Relaxed structures: Ni4GeSn

Hydrostatic pressure was applied to Ni4GeSn. The atoms and the lattice relaxed at each pressure.

Ni4GeSn (P-6m2), unstable to distortion according to a learned potential, relaxed in AM05 (SIESTA):
{"group": "P-6m2", "cell": {"a": 4.134, "c": 5.111}, "sites": [["Ge", "1d", "1/3", "2/3", 0.5], ["Ni", "1b", 0, 0, 0.5], ["Ni", "1c", "1/3", "2/3", 0], ["Ni", "2i", "2/3", "1/3", 0.2577], ["Sn", "1a", 0, 0, 0]]}

Ni4GeSn (P-6m2), at 2.5 GPa, relaxed in r2SCAN (VASP):
{"group": "P-6m2", "cell": {"a": 4.11, "c": 5.106}, "sites": [["Ge", "1d", "1/3", "2/3", 0.5], ["Ni", "1b", 0, 0, 0.5], ["Ni", "1c", "1/3", "2/3", 0], ["Ni", "2i", "2/3", "1/3", 0.2571], ["Sn", "1a", 0, 0, 0]]}

Ni4GeSn (P-6m2), at 2.5 GPa, relaxed in PBEsol (VASP):
{"group": "P-6m2", "cell": {"a": 4.098, "c": 5.084}, "sites": [["Ge", "1d", "1/3", "2/3", 0.5], ["Ni", "1b", 0, 0, 0.5], ["Ni", "1c", "1/3", "2/3", 0], ["Ni", "2i", "2/3", "1/3", 0.2568], ["Sn", "1a", 0, 0, 0]]}

Ni4GeSn (P-6m2), at 2.5 GPa, relaxed in AM05 (SIESTA):
{"group": "P-6m2", "cell": {"a": 4.117, "c": 5.088}, "sites": [["Ge", "1d", "1/3", "2/3", 0.5], ["Ni", "1b", 0, 0, 0.5], ["Ni", "1c", "1/3", "2/3", 0], ["Ni", "2i", "2/3", "1/3", 0.2572], ["Sn", "1a", 0, 0, 0]]}

Ni4GeSn (P-6m2), at 5 GPa, relaxed in r2SCAN (VASP):
{"group": "P-6m2", "cell": {"a": 4.094, "c": 5.08}, "sites": [["Ge", "1d", "1/3", "2/3", 0.5], ["Ni", "1b", 0, 0, 0.5], ["Ni", "1c", "1/3", "2/3", 0], ["Ni", "2i", "2/3", "1/3", 0.257], ["Sn", "1a", 0, 0, 0]]}

Ni4GeSn (P-6m2), at 5 GPa, relaxed in PBEsol (VASP):
{"group": "P-6m2", "cell": {"a": 4.082, "c": 5.059}, "sites": [["Ge", "1d", "1/3", "2/3", 0.5], ["Ni", "1b", 0, 0, 0.5], ["Ni", "1c", "1/3", "2/3", 0], ["Ni", "2i", "2/3", "1/3", 0.2567], ["Sn", "1a", 0, 0, 0]]}

Ni4GeSn (P-6m2), at 5 GPa, relaxed in AM05 (SIESTA):
{"group": "P-6m2", "cell": {"a": 4.1, "c": 5.068}, "sites": [["Ge", "1d", "1/3", "2/3", 0.5], ["Ni", "1b", 0, 0, 0.5], ["Ni", "1c", "1/3", "2/3", 0], ["Ni", "2i", "2/3", "1/3", 0.2568], ["Sn", "1a", 0, 0, 0]]}

Ni4GeSn (P-6m2), at 7.5 GPa, relaxed in r2SCAN (VASP):
{"group": "P-6m2", "cell": {"a": 4.079, "c": 5.056}, "sites": [["Ge", "1d", "1/3", "2/3", 0.5], ["Ni", "1b", 0, 0, 0.5], ["Ni", "1c", "1/3", "2/3", 0], ["Ni", "2i", "2/3", "1/3", 0.257], ["Sn", "1a", 0, 0, 0]]}

Ni4GeSn (P-6m2), at 7.5 GPa, relaxed in PBEsol (VASP):
{"group": "P-6m2", "cell": {"a": 4.068, "c": 5.036}, "sites": [["Ge", "1d", "1/3", "2/3", 0.5], ["Ni", "1b", 0, 0, 0.5], ["Ni", "1c", "1/3", "2/3", 0], ["Ni", "2i", "2/3", "1/3", 0.2567], ["Sn", "1a", 0, 0, 0]]}

Ni4GeSn (P-6m2), at 7.5 GPa, relaxed in AM05 (SIESTA):
{"group": "P-6m2", "cell": {"a": 4.084, "c": 5.046}, "sites": [["Ge", "1d", "1/3", "2/3", 0.5], ["Ni", "1b", 0, 0, 0.5], ["Ni", "1c", "1/3", "2/3", 0], ["Ni", "2i", "2/3", "1/3", 0.2567], ["Sn", "1a", 0, 0, 0]]}
